Relaxed structures: NbMoCSi

The amount of B in NbMoCSi was varied, by putting it in place of one C atom in cells of 36 and 16 atoms. In each cell the atoms and the lattice relaxed.

B substituting for C in NbMoCSi (P3m1), 11.1% B, relaxed in r2SCAN (VASP):
{"group": "R3m", "cell": {"a": 9.014, "c": 20.368}, "sites": [["B", "3a", 0, 0, 0.1895], ["C", "3a", 0, 0, 0.5235], ["C", "3a", 0, 0, 0.8588], ["C", "18c", 0.0011, 0.3339, 0.8577], ["Mo", "9b", 0.2188, 0.4375, 0.7905], ["Mo", "9b", 0.2204, 0.1102, 0.793], ["Mo", "9b", 0.222, 0.111, 0.4577], ["Nb", "9b", 0.2209, 0.4417, 0.9308], ["Nb", "9b", 0.2214, 0.1107, 0.5958], ["Nb", "9b", 0.222, 0.444, 0.5972], ["Si", "3a", 0, 0, 0.0334], ["Si", "3a", 0, 0, 0.3649], ["Si", "3a", 0, 0, 0.6986], ["Si", "18c", 0.0045, 0.3343, 0.3651]]}

B substituting for C in NbMoCSi (P3m1), 11.1% B, relaxed in PBEsol (VASP):
{"group": "R3m", "cell": {"a": 8.933, "c": 20.34}, "sites": [["B", "3a", 0, 0, 0.8566], ["C", "3a", 0, 0, 0.1904], ["C", "3a", 0, 0, 0.5252], ["C", "18c", 0.001, 0.3339, 0.5244], ["Mo", "9b", 0.219, 0.4381, 0.4576], ["Mo", "9b", 0.2212, 0.1106, 0.4598], ["Mo", "9b", 0.222, 0.111, 0.125], ["Nb", "9b", 0.2207, 0.4414, 0.5973], ["Nb", "9b", 0.2216, 0.1108, 0.2625], ["Nb", "9b", 0.2221, 0.4443, 0.2635], ["Si", "3a", 0, 0, 0.0312], ["Si", "3a", 0, 0, 0.3651], ["Si", "3a", 0, 0, 0.6995], ["Si", "18c", 0.0032, 0.3341, 0.0314]]}

B substituting for C in NbMoCSi (P3m1), 25% B, relaxed in r2SCAN (VASP):
{"group": "P3m1", "cell": {"a": 6.02, "c": 6.806}, "sites": [["B", "1a", 0, 0, 0.2379], ["C", "3d", 0.0048, 0.5024, 0.2396], ["Mo", "1c", "2/3", "1/3", 0.0461], ["Mo", "3d", 0.1707, 0.3413, 0.04], ["Nb", "1c", "2/3", "1/3", 0.4522], ["Nb", "3d", 0.1682, 0.3364, 0.4589], ["Si", "1a", 0, 0, 0.765], ["Si", "3d", 0.5045, 0.0089, 0.7611]]}

B substituting for C in NbMoCSi (P3m1), 25% B, relaxed in PBEsol (VASP):
{"group": "P3m1", "cell": {"a": 5.966, "c": 6.795}, "sites": [["B", "1a", 0, 0, 0.2384], ["C", "3d", 0.0044, 0.5022, 0.24], ["Mo", "1c", "2/3", "1/3", 0.0471], ["Mo", "3d", 0.1705, 0.341, 0.0407], ["Nb", "1c", "2/3", "1/3", 0.4519], ["Nb", "3d", 0.1683, 0.3367, 0.4585], ["Si", "1a", 0, 0, 0.7638], ["Si", "3d", 0.5039, 0.0077, 0.7604]]}
